Relaxed structures: Ca5Se4Te

In Ca5Se4Te, a fraction x of the Ca atoms was replaced by Cd. Every composition used one cell of 10 atoms with 5 of these sites, and the atoms and the lattice relaxed.

Ca5Se4Te (I4/m), relaxed in B1WC (VASP):
{"group": "I4/m", "cell": {"a": 9.432, "c": 5.982}, "sites": [["Ca", "2a", 0, 0, 0], ["Ca", "8h", 0.1049, 0.6896, 0.5], ["Se", "8h", 0.1027, 0.6991, 0], ["Te", "2b", 0, 0, 0.5]]}

Ca5Se4Te (I4/m), relaxed in optB88-vdW (CP2K):
{"group": "I4/m", "cell": {"a": 9.538, "c": 6.048}, "sites": [["Ca", "2a", 0, 0, 0], ["Ca", "8h", 0.105, 0.6898, 0.5], ["Se", "8h", 0.1025, 0.6991, 0], ["Te", "2b", 0, 0, 0.5]]}

Ca3Cd2Se4Te (Cm), relaxed in PBEsol (our DFT code):
{"group": "Cm", "cell": {"a": 13.131, "b": 5.821, "c": 9.151, "beta": 133.13}, "sites": [["Ca", "2a", 0.1821, 0, 0.582], ["Ca", "2a", 0.3078, 0.5, 0.4188], ["Ca", "2a", 0.3878, 0, 0.1925], ["Cd", "2a", 0.0301, 0, 0.042], ["Cd", "2a", 0.1221, 0.5, 0.8102], ["Se", "2a", 0.0957, 0, 0.8035], ["Se", "2a", 0.1803, 0.5, 0.5812], ["Se", "2a", 0.2984, 0, 0.4036], ["Se", "2a", 0.3955, 0.5, 0.1877], ["Te", "2a", 0, 0.5, 0.9785]]}

Ca3Cd2Se4Te (Cm), relaxed in optB88-vdW (CP2K):
{"group": "Cm", "cell": {"a": 13.382, "b": 5.94, "c": 9.374, "beta": 134.14}, "sites": [["Ca", "2a", 0.1865, 0, 0.5837], ["Ca", "2a", 0.3109, 0.5, 0.4203], ["Ca", "2a", 0.3908, 0, 0.1992], ["Cd", "2a", 0.0117, 0, 0.0172], ["Cd", "2a", 0.1123, 0.5, 0.8001], ["Se", "2a", 0.1002, 0, 0.8034], ["Se", "2a", 0.1917, 0.5, 0.5933], ["Se", "2a", 0.2974, 0, 0.4008], ["Se", "2a", 0.3965, 0.5, 0.1941], ["Te", "2a", 0.002, 0.5, 0.9881]]}

Ca2Cd3Se4Te (Cm), relaxed in PBEsol (our DFT code):
{"group": "Cm", "cell": {"a": 12.97, "b": 5.823, "c": 9.171, "beta": 134.62}, "sites": [["Ca", "2a", 0.1016, 0.5, 0.7906], ["Ca", "2a", 0.1882, 0, 0.5792], ["Cd", "2a", 0.3149, 0.5, 0.417], ["Cd", "2a", 0.3972, 0, 0.2108], ["Cd", "2a", 0.4969, 0.5, 0.9957], ["Se", "2a", 0.0954, 0, 0.797], ["Se", "2a", 0.2079, 0.5, 0.6016], ["Se", "2a", 0.2968, 0, 0.3857], ["Se", "2a", 0.3942, 0.5, 0.1948], ["Te", "2a", 0.0069, 0.5, 0.0276]]}

Ca2Cd3Se4Te (Cm), relaxed in B1WC (VASP):
{"group": "Cm", "cell": {"a": 12.965, "b": 5.821, "c": 9.165, "beta": 134.61}, "sites": [["Ca", "2a", 0.102, 0.5, 0.7915], ["Ca", "2a", 0.1888, 0, 0.5797], ["Cd", "2a", 0.3144, 0.5, 0.4164], ["Cd", "2a", 0.3965, 0, 0.2097], ["Cd", "2a", 0.497, 0.5, 0.9952], ["Se", "2a", 0.0949, 0, 0.7967], ["Se", "2a", 0.2081, 0.5, 0.6018], ["Se", "2a", 0.297, 0, 0.3858], ["Se", "2a", 0.3946, 0.5, 0.1954], ["Te", "2a", 0.0067, 0.5, 0.0278]]}

Ca2Cd3Se4Te (Cm), relaxed in optB88-vdW (CP2K):
{"group": "Cm", "cell": {"a": 13.262, "b": 5.935, "c": 9.37, "beta": 134.71}, "sites": [["Ca", "2a", 0.1037, 0.5, 0.7933], ["Ca", "2a", 0.1871, 0, 0.5778], ["Cd", "2a", 0.3132, 0.5, 0.4168], ["Cd", "2a", 0.3965, 0, 0.2101], ["Cd", "2a", 0.4986, 0.5, 0.9963], ["Se", "2a", 0.0968, 0, 0.7956], ["Se", "2a", 0.2054, 0.5, 0.6013], ["Se", "2a", 0.2993, 0, 0.3925], ["Se", "2a", 0.3947, 0.5, 0.1952], ["Te", "2a", 0.0046, 0.5, 0.0211]]}

CaCd4Se4Te (Cm), relaxed in PBEsol (our DFT code):
{"group": "Cm", "cell": {"a": 12.836, "b": 5.789, "c": 9.08, "beta": 134.72}, "sites": [["Ca", "2a", 0.1856, 0, 0.58], ["Cd", "2a", 0.1019, 0.5, 0.79], ["Cd", "2a", 0.3163, 0.5, 0.4196], ["Cd", "2a", 0.3958, 0, 0.2054], ["Cd", "2a", 0.4948, 0.5, 0.9942], ["Se", "2a", 0.0956, 0, 0.8032], ["Se", "2a", 0.1992, 0.5, 0.5986], ["Se", "2a", 0.3103, 0, 0.4055], ["Se", "2a", 0.387, 0.5, 0.1796], ["Te", "2a", 0.0135, 0.5, 0.024]]}

CaCd4Se4Te (Cm), relaxed in optB88-vdW (CP2K):
{"group": "Cm", "cell": {"a": 13.149, "b": 5.915, "c": 9.301, "beta": 134.74}, "sites": [["Ca", "2a", 0.1859, 0, 0.58], ["Cd", "2a", 0.1036, 0.5, 0.7918], ["Cd", "2a", 0.3149, 0.5, 0.418], ["Cd", "2a", 0.3953, 0, 0.2068], ["Cd", "2a", 0.4958, 0.5, 0.9936], ["Se", "2a", 0.0964, 0, 0.8004], ["Se", "2a", 0.199, 0.5, 0.5988], ["Se", "2a", 0.3088, 0, 0.4065], ["Se", "2a", 0.3901, 0.5, 0.1844], ["Te", "2a", 0.0102, 0.5, 0.0197]]}

Cd5Se4Te (I4/m), unstable to distortion according to a learned potential, relaxed in PBEsol (our DFT code):
{"group": "I4/m", "cell": {"a": 9.018, "c": 5.714}, "sites": [["Cd", "2a", 0, 0, 0], ["Cd", "8h", 0.1045, 0.6874, 0.5], ["Se", "8h", 0.1026, 0.698, 0], ["Te", "2b", 0, 0, 0.5]]}

Cd5Se4Te (I4/m), unstable to distortion according to a learned potential, relaxed in optB88-vdW (CP2K):
{"group": "I4/m", "cell": {"a": 9.259, "c": 5.866}, "sites": [["Cd", "2a", 0, 0, 0], ["Cd", "8h", 0.1043, 0.6872, 0.5], ["Se", "8h", 0.1017, 0.6982, 0], ["Te", "2b", 0, 0, 0.5]]}
